Relaxed structures: YScN2

In YScN2, one N atom in 12 (site 2 of 4) was replaced by C, O or P. All runs used one cell of 24 atoms, in which the atoms and the lattice relaxed.

YScN2 (P2/m), relaxed in r2SCAN:
{"group": "P2/m", "cell": {"a": 5.777, "b": 3.328, "c": 8.146, "beta": 90.05}, "sites": [["N", "1f", 0, 0.5, 0.5], ["N", "1g", 0.5, 0, 0.5], ["N", "2m", 0.1514, 0, 0.8372], ["N", "2n", 0.3175, 0.5, 0.1698], ["Sc", "1b", 0, 0.5, 0], ["Sc", "2m", 0.1613, 0, 0.3288], ["Y", "1d", 0.5, 0, 0], ["Y", "2n", 0.3295, 0.5, 0.664]]}

YScN2 (P2/m), relaxed in PBEsol:
{"group": "P2/m", "cell": {"a": 5.731, "b": 3.303, "c": 8.083, "beta": 90.04}, "sites": [["N", "1f", 0, 0.5, 0.5], ["N", "1g", 0.5, 0, 0.5], ["N", "2m", 0.1513, 0, 0.8374], ["N", "2n", 0.3175, 0.5, 0.1701], ["Sc", "1b", 0, 0.5, 0], ["Sc", "2m", 0.162, 0, 0.3297], ["Y", "1d", 0.5, 0, 0], ["Y", "2n", 0.3297, 0.5, 0.6649]]}

YScN2 (P2/m), relaxed in r2SCAN+rVV10:
{"group": "P2/m", "cell": {"a": 5.764, "b": 3.321, "c": 8.128, "beta": 90.05}, "sites": [["N", "1f", 0, 0.5, 0.5], ["N", "1g", 0.5, 0, 0.5], ["N", "2m", 0.1514, 0, 0.8374], ["N", "2n", 0.3175, 0.5, 0.17], ["Sc", "1b", 0, 0.5, 0], ["Sc", "2m", 0.1615, 0, 0.3291], ["Y", "1d", 0.5, 0, 0], ["Y", "2n", 0.3296, 0.5, 0.6643]]}

YScN2 (P2/m), relaxed in HISS:
{"group": "P2/m", "cell": {"a": 5.752, "b": 3.313, "c": 8.113, "beta": 90.04}, "sites": [["N", "1f", 0, 0.5, 0.5], ["N", "1g", 0.5, 0, 0.5], ["N", "2m", 0.1516, 0, 0.8373], ["N", "2n", 0.3177, 0.5, 0.1699], ["Sc", "1b", 0, 0.5, 0], ["Sc", "2m", 0.1614, 0, 0.3289], ["Y", "1d", 0.5, 0, 0], ["Y", "2n", 0.3297, 0.5, 0.6641]]}

YScN2 (P2/m), relaxed in HSE06:
{"group": "P2/m", "cell": {"a": 5.761, "b": 3.319, "c": 8.125, "beta": 90.04}, "sites": [["N", "1f", 0, 0.5, 0.5], ["N", "1g", 0.5, 0, 0.5], ["N", "2m", 0.1515, 0, 0.8372], ["N", "2n", 0.3176, 0.5, 0.1698], ["Sc", "1b", 0, 0.5, 0], ["Sc", "2m", 0.1614, 0, 0.3288], ["Y", "1d", 0.5, 0, 0], ["Y", "2n", 0.3296, 0.5, 0.6641]]}

C substituting for N (site 2 of 4) in YScN2 (P2/m), 1 in 12, relaxed in r2SCAN:
{"group": "C2/m", "cell": {"a": 11.575, "b": 6.672, "c": 10.026, "beta": 125.24}, "sites": [["C", "2d", 0, 0.5, 0.5], ["N", "2c", 0, 0, 0.5], ["N", "4f", 0.25, 0.25, 0.5], ["N", "4i", 0.1742, 0, 0.1673], ["N", "4i", 0.1761, 0.5, 0.1704], ["N", "8j", 0.0933, 0.2495, 0.8389], ["Sc", "4i", 0.2498, 0, 0.0014], ["Sc", "8j", 0.1664, 0.2491, 0.6718], ["Y", "4g", 0, 0.2483, 0], ["Y", "4i", 0.0833, 0, 0.3368], ["Y", "4i", 0.0837, 0.5, 0.3322]]}

C substituting for N (site 2 of 4) in YScN2 (P2/m), 1 in 12, relaxed in PBEsol:
{"group": "C2/m", "cell": {"a": 11.485, "b": 6.619, "c": 9.948, "beta": 125.25}, "sites": [["C", "2d", 0, 0.5, 0.5], ["N", "2c", 0, 0, 0.5], ["N", "4f", 0.25, 0.25, 0.5], ["N", "4i", 0.1743, 0, 0.1676], ["N", "4i", 0.1765, 0.5, 0.1706], ["N", "8j", 0.0933, 0.2496, 0.8389], ["Sc", "4i", 0.2499, 0, 0.0014], ["Sc", "8j", 0.1665, 0.2488, 0.6711], ["Y", "4g", 0, 0.2484, 0], ["Y", "4i", 0.0828, 0, 0.336], ["Y", "4i", 0.0834, 0.5, 0.3318]]}

C substituting for N (site 2 of 4) in YScN2 (P2/m), 1 in 12, relaxed in r2SCAN+rVV10:
{"group": "C2/m", "cell": {"a": 11.549, "b": 6.657, "c": 10.003, "beta": 125.23}, "sites": [["C", "2d", 0, 0.5, 0.5], ["N", "2c", 0, 0, 0.5], ["N", "4f", 0.25, 0.25, 0.5], ["N", "4i", 0.1742, 0, 0.1674], ["N", "4i", 0.1762, 0.5, 0.1705], ["N", "8j", 0.0933, 0.2495, 0.839], ["Sc", "4i", 0.2498, 0, 0.0014], ["Sc", "8j", 0.1664, 0.249, 0.6716], ["Y", "4g", 0, 0.2483, 0], ["Y", "4i", 0.0831, 0, 0.3365], ["Y", "4i", 0.0835, 0.5, 0.332]]}

C substituting for N (site 2 of 4) in YScN2 (P2/m), 1 in 12, relaxed in HSE06:
{"group": "C2/m", "cell": {"a": 11.543, "b": 6.652, "c": 10.001, "beta": 125.22}, "sites": [["C", "2d", 0, 0.5, 0.5], ["N", "2c", 0, 0, 0.5], ["N", "4f", 0.25, 0.25, 0.5], ["N", "4i", 0.0055, 0, 0.8292], ["N", "4i", 0.0069, 0.5, 0.833], ["N", "8j", 0.2457, 0.2496, 0.8389], ["Sc", "4i", 0.2483, 0.5, 0.9985], ["Sc", "8j", 0.0056, 0.2488, 0.672], ["Y", "4g", 0, 0.2519, 0], ["Y", "4i", 0.2465, 0, 0.6631], ["Y", "4i", 0.2483, 0, 0.332]]}

O substituting for N (site 2 of 4) in YScN2 (P2/m), 1 in 12, relaxed in r2SCAN:
{"group": "C2/m", "cell": {"a": 11.514, "b": 6.658, "c": 9.937, "beta": 125.02}, "sites": [["N", "2c", 0, 0, 0.5], ["N", "4f", 0.25, 0.25, 0.5], ["N", "4i", 0.1769, 0.5, 0.1729], ["N", "4i", 0.1773, 0, 0.1705], ["N", "8j", 0.0931, 0.2517, 0.8358], ["O", "2d", 0, 0.5, 0.5], ["Sc", "4i", 0.2492, 0.5, 0.9968], ["Sc", "8j", 0.1711, 0.2427, 0.6757], ["Y", "4g", 0, 0.2495, 0], ["Y", "4i", 0.0819, 0.5, 0.3358], ["Y", "4i", 0.0825, 0, 0.3352]]}

O substituting for N (site 2 of 4) in YScN2 (P2/m), 1 in 12, relaxed in PBEsol:
{"group": "C2/m", "cell": {"a": 11.426, "b": 6.608, "c": 9.864, "beta": 125.03}, "sites": [["N", "2c", 0, 0, 0.5], ["N", "4f", 0.25, 0.25, 0.5], ["N", "4i", 0.177, 0.5, 0.173], ["N", "4i", 0.1774, 0, 0.1707], ["N", "8j", 0.0932, 0.2516, 0.836], ["O", "2d", 0, 0.5, 0.5], ["Sc", "4i", 0.2494, 0.5, 0.9973], ["Sc", "8j", 0.1707, 0.2431, 0.6747], ["Y", "4g", 0, 0.2496, 0], ["Y", "4i", 0.0815, 0.5, 0.3352], ["Y", "4i", 0.0822, 0, 0.3345]]}

O substituting for N (site 2 of 4) in YScN2 (P2/m), 1 in 12, relaxed in r2SCAN+rVV10:
{"group": "C2/m", "cell": {"a": 11.488, "b": 6.642, "c": 9.915, "beta": 125.04}, "sites": [["N", "2c", 0, 0, 0.5], ["N", "4f", 0.25, 0.25, 0.5], ["N", "4i", 0.1769, 0.5, 0.173], ["N", "4i", 0.1775, 0, 0.1708], ["N", "8j", 0.0931, 0.2516, 0.8359], ["O", "2d", 0, 0.5, 0.5], ["Sc", "4i", 0.2493, 0.5, 0.9971], ["Sc", "8j", 0.1709, 0.243, 0.6752], ["Y", "4g", 0, 0.2496, 0], ["Y", "4i", 0.0818, 0.5, 0.3355], ["Y", "4i", 0.0824, 0, 0.3349]]}

O substituting for N (site 2 of 4) in YScN2 (P2/m), 1 in 12, relaxed in HSE06:
{"group": "C2/m", "cell": {"a": 11.477, "b": 6.635, "c": 9.917, "beta": 125.01}, "sites": [["N", "2d", 0, 0.5, 0.5], ["N", "4f", 0.25, 0.25, 0.5], ["N", "4i", 0.1767, 0, 0.1729], ["N", "4i", 0.1779, 0.5, 0.1719], ["N", "8j", 0.0933, 0.2488, 0.8355], ["O", "2c", 0, 0, 0.5], ["Sc", "4i", 0.2494, 0, 0.9974], ["Sc", "8j", 0.171, 0.2571, 0.6762], ["Y", "4g", 0, 0.2505, 0], ["Y", "4i", 0.082, 0, 0.3353], ["Y", "4i", 0.0825, 0.5, 0.3348]]}

P substituting for N (site 2 of 4) in YScN2 (P2/m), 1 in 12, relaxed in r2SCAN:
{"group": "C2/m", "cell": {"a": 11.755, "b": 6.739, "c": 10.126, "beta": 125.06}, "sites": [["N", "2c", 0, 0, 0.5], ["N", "4f", 0.25, 0.25, 0.5], ["N", "4i", 0.0087, 0.5, 0.8363], ["N", "4i", 0.0104, 0, 0.8349], ["N", "8j", 0.247, 0.2474, 0.8401], ["P", "2d", 0, 0.5, 0.5], ["Sc", "4i", 0.2458, 0.5, 0.996], ["Sc", "8j", 0.0126, 0.2384, 0.6833], ["Y", "4g", 0, 0.2553, 0], ["Y", "4i", 0.235, 0, 0.3257], ["Y", "4i", 0.2462, 0, 0.6602]]}

P substituting for N (site 2 of 4) in YScN2 (P2/m), 1 in 12, relaxed in PBEsol:
{"group": "C2/m", "cell": {"a": 11.65, "b": 6.685, "c": 10.041, "beta": 125.07}, "sites": [["N", "2c", 0, 0, 0.5], ["N", "4f", 0.25, 0.25, 0.5], ["N", "4i", 0.0081, 0.5, 0.8354], ["N", "4i", 0.0106, 0, 0.8352], ["N", "8j", 0.2469, 0.2475, 0.84], ["P", "2d", 0, 0.5, 0.5], ["Sc", "4i", 0.246, 0.5, 0.9961], ["Sc", "8j", 0.0111, 0.2382, 0.6823], ["Y", "4g", 0, 0.2551, 0], ["Y", "4i", 0.2348, 0, 0.3246], ["Y", "4i", 0.2467, 0, 0.6614]]}

P substituting for N (site 2 of 4) in YScN2 (P2/m), 1 in 12, relaxed in r2SCAN+rVV10:
{"group": "C2/m", "cell": {"a": 11.726, "b": 6.724, "c": 10.103, "beta": 125.07}, "sites": [["N", "2d", 0, 0.5, 0.5], ["N", "4f", 0.25, 0.25, 0.5], ["N", "4i", 0.0083, 0, 0.8358], ["N", "4i", 0.0105, 0.5, 0.8351], ["N", "8j", 0.2471, 0.2525, 0.8402], ["P", "2c", 0, 0, 0.5], ["Sc", "4i", 0.2459, 0, 0.996], ["Sc", "8j", 0.012, 0.2616, 0.6829], ["Y", "4g", 0, 0.2448, 0], ["Y", "4i", 0.235, 0.5, 0.3253], ["Y", "4i", 0.2464, 0.5, 0.6606]]}

P substituting for N (site 2 of 4) in YScN2 (P2/m), 1 in 12, relaxed in HISS:
{"group": "C2/m", "cell": {"a": 11.707, "b": 6.708, "c": 10.083, "beta": 125.04}, "sites": [["N", "2c", 0, 0, 0.5], ["N", "4f", 0.25, 0.25, 0.5], ["N", "4i", 0.0084, 0.5, 0.8361], ["N", "4i", 0.0102, 0, 0.8344], ["N", "8j", 0.2472, 0.2477, 0.8402], ["P", "2d", 0, 0.5, 0.5], ["Sc", "4i", 0.2458, 0.5, 0.996], ["Sc", "8j", 0.0121, 0.2384, 0.6831], ["Y", "4g", 0, 0.2555, 0], ["Y", "4i", 0.2354, 0, 0.3258], ["Y", "4i", 0.2461, 0, 0.6602]]}

P substituting for N (site 2 of 4) in YScN2 (P2/m), 1 in 12, relaxed in HSE06:
{"group": "C2/m", "cell": {"a": 11.724, "b": 6.72, "c": 10.098, "beta": 125.04}, "sites": [["N", "2d", 0, 0.5, 0.5], ["N", "4f", 0.25, 0.25, 0.5], ["N", "4i", 0.0086, 0, 0.8364], ["N", "4i", 0.0102, 0.5, 0.8346], ["N", "8j", 0.2471, 0.2524, 0.8401], ["P", "2c", 0, 0, 0.5], ["Sc", "4i", 0.2457, 0, 0.9959], ["Sc", "8j", 0.0125, 0.2617, 0.6833], ["Y", "4g", 0, 0.2445, 0], ["Y", "4i", 0.2352, 0.5, 0.3258], ["Y", "4i", 0.2462, 0.5, 0.6602]]}
